Relaxed structures: CrAsO4

In CrAsO4, one Cr atom in 8 was replaced by Mg or Pb. All runs used one cell of 48 atoms, in which the atoms and the lattice relaxed.

CrAsO4 (Pnma), spin-polarized, relaxed in r2SCAN:
{"group": "Pnma", "cell": {"a": 8.987, "b": 6.264, "c": 4.777}, "sites": [["As", "4c", 0.1808, 0.25, 0.4775], ["Cr", "4a", 0, 0, 0], ["O", "4c", 0.1143, 0.25, 0.8166], ["O", "4c", 0.1291, 0.75, 0.9117], ["O", "8d", 0.1252, 0.0242, 0.3263]]}

CrAsO4 (Pnma), spin-polarized, relaxed in PBEsol:
{"group": "Pnma", "cell": {"a": 9.005, "b": 6.204, "c": 4.747}, "sites": [["As", "4c", 0.1825, 0.25, 0.4773], ["Cr", "4a", 0, 0, 0], ["O", "4c", 0.1128, 0.25, 0.8205], ["O", "4c", 0.1261, 0.75, 0.9036], ["O", "8d", 0.1268, 0.0195, 0.3242]]}

CrAsO4 (Pnma), spin-polarized, relaxed in r2SCAN+rVV10:
{"group": "Pnma", "cell": {"a": 8.976, "b": 6.225, "c": 4.741}, "sites": [["As", "4c", 0.1818, 0.25, 0.4779], ["Cr", "4a", 0, 0, 0], ["O", "4c", 0.115, 0.25, 0.8192], ["O", "4c", 0.1285, 0.75, 0.9072], ["O", "8d", 0.1259, 0.0218, 0.3279]]}

CrAsO4 (Pnma), spin-polarized, relaxed in HSE06:
{"group": "Pnma", "cell": {"a": 8.963, "b": 6.295, "c": 4.795}, "sites": [["As", "4c", 0.18, 0.25, 0.4775], ["Cr", "4a", 0, 0, 0], ["O", "4c", 0.1134, 0.25, 0.8132], ["O", "4c", 0.1299, 0.75, 0.9189], ["O", "8d", 0.1243, 0.0276, 0.3242]]}

Mg substituting for Cr in CrAsO4 (Pnma), 1 in 8, spin-polarized, relaxed in r2SCAN:
{"group": "P-1", "cell": {"a": 7.881, "b": 7.917, "c": 8.966, "alpha": 89.92, "beta": 89.78, "gamma": 74.67}, "sites": [["As", "2i", 0.1345, 0.6124, 0.1792], ["As", "2i", 0.1405, 0.116, 0.32], ["As", "2i", 0.3627, 0.8854, 0.8181], ["As", "2i", 0.3665, 0.3883, 0.679], ["Cr", "1a", 0, 0, 0], ["Cr", "1e", 0.5, 0.5, 0], ["Cr", "1g", 0, 0.5, 0.5], ["Cr", "2i", 0.2493, 0.7517, 0.4994], ["Cr", "2i", 0.2516, 0.2487, 0.9992], ["Mg", "1f", 0.5, 0, 0.5], ["O", "2i", 0.0335, 0.7181, 0.6132], ["O", "2i", 0.0341, 0.2161, 0.8849], ["O", "2i", 0.0983, 0.4245, 0.1234], ["O", "2i", 0.102, 0.9272, 0.3766], ["O", "2i", 0.1669, 0.081, 0.1279], ["O", "2i", 0.1673, 0.5826, 0.3695], ["O", "2i", 0.176, 0.8488, 0.8838], ["O", "2i", 0.1772, 0.3515, 0.6245], ["O", "2i", 0.3225, 0.9159, 0.6317], ["O", "2i", 0.3233, 0.6482, 0.1215], ["O", "2i", 0.3261, 0.1556, 0.3697], ["O", "2i", 0.3322, 0.4196, 0.8703], ["O", "2i", 0.3972, 0.5795, 0.6229], ["O", "2i", 0.4004, 0.0733, 0.8741], ["O", "2i", 0.4606, 0.774, 0.3816], ["O", "2i", 0.4687, 0.2834, 0.1123]]}

Mg substituting for Cr in CrAsO4 (Pnma), 1 in 8, spin-polarized, relaxed in PBEsol:
{"group": "P-1", "cell": {"a": 7.824, "b": 7.859, "c": 8.984, "alpha": 90.18, "beta": 90.34, "gamma": 105.14}, "sites": [["As", "2i", 0.1337, 0.3873, 0.8197], ["As", "2i", 0.1415, 0.8848, 0.6821], ["As", "2i", 0.3624, 0.1162, 0.1835], ["As", "2i", 0.3661, 0.6098, 0.3198], ["Cr", "1a", 0, 0, 0], ["Cr", "1e", 0.5, 0.5, 0], ["Cr", "1g", 0, 0.5, 0.5], ["Cr", "2i", 0.2485, 0.2482, 0.5009], ["Cr", "2i", 0.2519, 0.7518, 0.0012], ["Mg", "1f", 0.5, 0, 0.5], ["O", "2i", 0.0342, 0.2835, 0.3889], ["O", "2i", 0.0372, 0.7863, 0.1142], ["O", "2i", 0.0967, 0.5785, 0.8764], ["O", "2i", 0.1013, 0.0763, 0.6267], ["O", "2i", 0.1705, 0.4215, 0.6282], ["O", "2i", 0.1711, 0.9224, 0.8757], ["O", "2i", 0.1732, 0.1547, 0.1178], ["O", "2i", 0.1738, 0.6482, 0.3747], ["O", "2i", 0.3175, 0.0806, 0.3704], ["O", "2i", 0.3256, 0.3503, 0.8771], ["O", "2i", 0.3289, 0.5777, 0.127], ["O", "2i", 0.3293, 0.8427, 0.633], ["O", "2i", 0.3982, 0.4156, 0.374], ["O", "2i", 0.4015, 0.9251, 0.1267], ["O", "2i", 0.4596, 0.2253, 0.6176], ["O", "2i", 0.4662, 0.7143, 0.8897]]}

Mg substituting for Cr in CrAsO4 (Pnma), 1 in 8, spin-polarized, relaxed in r2SCAN+rVV10:
{"group": "P-1", "cell": {"a": 7.829, "b": 7.861, "c": 8.954, "alpha": 89.93, "beta": 89.77, "gamma": 74.65}, "sites": [["As", "2i", 0.1343, 0.6127, 0.1802], ["As", "2i", 0.1406, 0.1161, 0.3191], ["As", "2i", 0.3629, 0.8853, 0.817], ["As", "2i", 0.3665, 0.3879, 0.6799], ["Cr", "1a", 0, 0, 0], ["Cr", "1e", 0.5, 0.5, 0], ["Cr", "1g", 0, 0.5, 0.5], ["Cr", "2i", 0.2493, 0.7517, 0.4993], ["Cr", "2i", 0.2516, 0.2487, 0.9992], ["Mg", "1f", 0.5, 0, 0.5], ["O", "2i", 0.0346, 0.7169, 0.6137], ["O", "2i", 0.0354, 0.2147, 0.8842], ["O", "2i", 0.0963, 0.4241, 0.1241], ["O", "2i", 0.1001, 0.9267, 0.3759], ["O", "2i", 0.1693, 0.0786, 0.1273], ["O", "2i", 0.1697, 0.5803, 0.3701], ["O", "2i", 0.1756, 0.8466, 0.8826], ["O", "2i", 0.1764, 0.3496, 0.6253], ["O", "2i", 0.3204, 0.9185, 0.6309], ["O", "2i", 0.3236, 0.6503, 0.1222], ["O", "2i", 0.3266, 0.1576, 0.3692], ["O", "2i", 0.33, 0.4217, 0.8708], ["O", "2i", 0.3992, 0.5798, 0.6236], ["O", "2i", 0.4023, 0.0736, 0.8736], ["O", "2i", 0.4598, 0.7759, 0.381], ["O", "2i", 0.4674, 0.2847, 0.1131]]}

Mg substituting for Cr in CrAsO4 (Pnma), 1 in 8, spin-polarized, relaxed in HSE06:
{"group": "P-1", "cell": {"a": 7.902, "b": 7.958, "c": 8.963, "alpha": 90.42, "beta": 90.72, "gamma": 105.54}, "sites": [["As", "2i", 0.1343, 0.3847, 0.8197], ["As", "2i", 0.1418, 0.8875, 0.6793], ["As", "2i", 0.3655, 0.6095, 0.3212], ["As", "2i", 0.369, 0.1134, 0.1816], ["Cr", "1a", 0, 0, 0], ["Cr", "1e", 0.5, 0.5, 0], ["Cr", "1g", 0, 0.5, 0.5], ["Cr", "2i", 0.2492, 0.2491, 0.4998], ["Cr", "2i", 0.2503, 0.7493, 0.0014], ["Mg", "1f", 0.5, 0, 0.5], ["O", "2i", 0.0293, 0.2799, 0.3855], ["O", "2i", 0.0326, 0.786, 0.1136], ["O", "2i", 0.0992, 0.5707, 0.8778], ["O", "2i", 0.1041, 0.0735, 0.6257], ["O", "2i", 0.1591, 0.9148, 0.8736], ["O", "2i", 0.1639, 0.4142, 0.6311], ["O", "2i", 0.1769, 0.1394, 0.1071], ["O", "2i", 0.1774, 0.6447, 0.3764], ["O", "2i", 0.3209, 0.0851, 0.3642], ["O", "2i", 0.321, 0.3499, 0.8791], ["O", "2i", 0.3296, 0.8519, 0.6354], ["O", "2i", 0.3343, 0.584, 0.1293], ["O", "2i", 0.3944, 0.4194, 0.3725], ["O", "2i", 0.4019, 0.9269, 0.1237], ["O", "2i", 0.4639, 0.2282, 0.6159], ["O", "2i", 0.4703, 0.7178, 0.8886]]}

Pb substituting for Cr in CrAsO4 (Pnma), 1 in 8, spin-polarized, relaxed in r2SCAN:
{"group": "P-1", "cell": {"a": 8.003, "b": 8.048, "c": 9.064, "alpha": 89.83, "beta": 89.81, "gamma": 73.9}, "sites": [["As", "2i", 0.132, 0.1236, 0.689], ["As", "2i", 0.135, 0.6103, 0.8228], ["As", "2i", 0.3561, 0.8792, 0.1738], ["As", "2i", 0.3676, 0.3957, 0.3198], ["Cr", "1a", 0, 0, 0], ["Cr", "1e", 0.5, 0.5, 0], ["Cr", "1g", 0, 0.5, 0.5], ["Cr", "2i", 0.2422, 0.7488, 0.5016], ["Cr", "2i", 0.2502, 0.2487, 0.0044], ["O", "2i", 0.0339, 0.2187, 0.1166], ["O", "2i", 0.0357, 0.7128, 0.3855], ["O", "2i", 0.1016, 0.4244, 0.8794], ["O", "2i", 0.107, 0.9381, 0.6248], ["O", "2i", 0.1559, 0.5885, 0.6329], ["O", "2i", 0.1644, 0.0838, 0.8773], ["O", "2i", 0.1735, 0.8422, 0.1132], ["O", "2i", 0.1891, 0.3505, 0.3841], ["O", "2i", 0.3068, 0.9056, 0.36], ["O", "2i", 0.3124, 0.18, 0.65], ["O", "2i", 0.3221, 0.642, 0.8762], ["O", "2i", 0.3342, 0.417, 0.1309], ["O", "2i", 0.3932, 0.0675, 0.1281], ["O", "2i", 0.3954, 0.5822, 0.3762], ["O", "2i", 0.4502, 0.7607, 0.6257], ["O", "2i", 0.4723, 0.2829, 0.8937], ["Pb", "1f", 0.5, 0, 0.5]]}

Pb substituting for Cr in CrAsO4 (Pnma), 1 in 8, spin-polarized, relaxed in PBEsol:
{"group": "P-1", "cell": {"a": 7.954, "b": 7.995, "c": 9.066, "alpha": 89.75, "beta": 89.85, "gamma": 74.09}, "sites": [["As", "2i", 0.1322, 0.1251, 0.691], ["As", "2i", 0.1343, 0.6097, 0.8233], ["As", "2i", 0.355, 0.8773, 0.176], ["As", "2i", 0.3685, 0.3971, 0.3199], ["Cr", "1a", 0, 0, 0], ["Cr", "1e", 0.5, 0.5, 0], ["Cr", "1g", 0, 0.5, 0.5], ["Cr", "2i", 0.2415, 0.7495, 0.5024], ["Cr", "2i", 0.2511, 0.247, 0.0052], ["O", "2i", 0.0366, 0.2158, 0.1161], ["O", "2i", 0.0383, 0.7104, 0.3878], ["O", "2i", 0.0999, 0.421, 0.8802], ["O", "2i", 0.106, 0.9367, 0.6262], ["O", "2i", 0.1574, 0.5866, 0.6316], ["O", "2i", 0.1687, 0.079, 0.8814], ["O", "2i", 0.169, 0.8403, 0.1143], ["O", "2i", 0.1884, 0.3492, 0.3847], ["O", "2i", 0.2972, 0.9078, 0.3631], ["O", "2i", 0.3129, 0.1853, 0.6541], ["O", "2i", 0.3234, 0.6437, 0.8775], ["O", "2i", 0.3329, 0.4188, 0.1291], ["O", "2i", 0.394, 0.0684, 0.1308], ["O", "2i", 0.3964, 0.587, 0.376], ["O", "2i", 0.4444, 0.7597, 0.6268], ["O", "2i", 0.4714, 0.285, 0.8956], ["Pb", "1f", 0.5, 0, 0.5]]}

Pb substituting for Cr in CrAsO4 (Pnma), 1 in 8, spin-polarized, relaxed in r2SCAN+rVV10:
{"group": "P-1", "cell": {"a": 7.949, "b": 7.99, "c": 9.052, "alpha": 89.86, "beta": 89.79, "gamma": 73.8}, "sites": [["As", "2i", 0.1318, 0.1241, 0.6903], ["As", "2i", 0.1346, 0.6105, 0.8222], ["As", "2i", 0.356, 0.879, 0.1752], ["As", "2i", 0.3683, 0.3955, 0.3191], ["Cr", "1a", 0, 0, 0], ["Cr", "1e", 0.5, 0.5, 0], ["Cr", "1g", 0, 0.5, 0.5], ["Cr", "2i", 0.2416, 0.7491, 0.5019], ["Cr", "2i", 0.2509, 0.2483, 0.0045], ["O", "2i", 0.0355, 0.217, 0.1173], ["O", "2i", 0.0368, 0.7111, 0.3847], ["O", "2i", 0.0998, 0.4239, 0.879], ["O", "2i", 0.1042, 0.9382, 0.6258], ["O", "2i", 0.1575, 0.5867, 0.6325], ["O", "2i", 0.1674, 0.0812, 0.8781], ["O", "2i", 0.1726, 0.8403, 0.1147], ["O", "2i", 0.1897, 0.348, 0.384], ["O", "2i", 0.304, 0.9082, 0.361], ["O", "2i", 0.3129, 0.1817, 0.651], ["O", "2i", 0.3221, 0.6442, 0.876], ["O", "2i", 0.3324, 0.4189, 0.1305], ["O", "2i", 0.3955, 0.0676, 0.1292], ["O", "2i", 0.3976, 0.5827, 0.3759], ["O", "2i", 0.4481, 0.7625, 0.6271], ["O", "2i", 0.4712, 0.284, 0.8931], ["Pb", "1f", 0.5, 0, 0.5]]}

Pb substituting for Cr in CrAsO4 (Pnma), 1 in 8, spin-polarized, relaxed in HSE06:
{"group": "P-1", "cell": {"a": 8.036, "b": 8.085, "c": 9.042, "alpha": 89.82, "beta": 89.77, "gamma": 73.9}, "sites": [["As", "2i", 0.1317, 0.1227, 0.6875], ["As", "2i", 0.1354, 0.6103, 0.823], ["As", "2i", 0.3565, 0.8798, 0.1725], ["As", "2i", 0.3669, 0.3956, 0.3201], ["Cr", "1a", 0, 0, 0], ["Cr", "1e", 0.5, 0.5, 0], ["Cr", "1g", 0, 0.5, 0.5], ["Cr", "2i", 0.2427, 0.7485, 0.5011], ["Cr", "2i", 0.2495, 0.2492, 0.004], ["O", "2i", 0.0318, 0.2211, 0.1154], ["O", "2i", 0.0338, 0.7152, 0.3863], ["O", "2i", 0.1043, 0.4253, 0.8797], ["O", "2i", 0.1098, 0.9378, 0.6237], ["O", "2i", 0.1535, 0.5911, 0.6332], ["O", "2i", 0.1602, 0.0879, 0.8757], ["O", "2i", 0.1748, 0.8453, 0.1118], ["O", "2i", 0.1883, 0.3537, 0.3842], ["O", "2i", 0.3125, 0.1755, 0.6475], ["O", "2i", 0.313, 0.9024, 0.3589], ["O", "2i", 0.3223, 0.6392, 0.8762], ["O", "2i", 0.3367, 0.4141, 0.1313], ["O", "2i", 0.3903, 0.0675, 0.1261], ["O", "2i", 0.3924, 0.5812, 0.3763], ["O", "2i", 0.4541, 0.7597, 0.6235], ["O", "2i", 0.4735, 0.2812, 0.8943], ["Pb", "1f", 0.5, 0, 0.5]]}
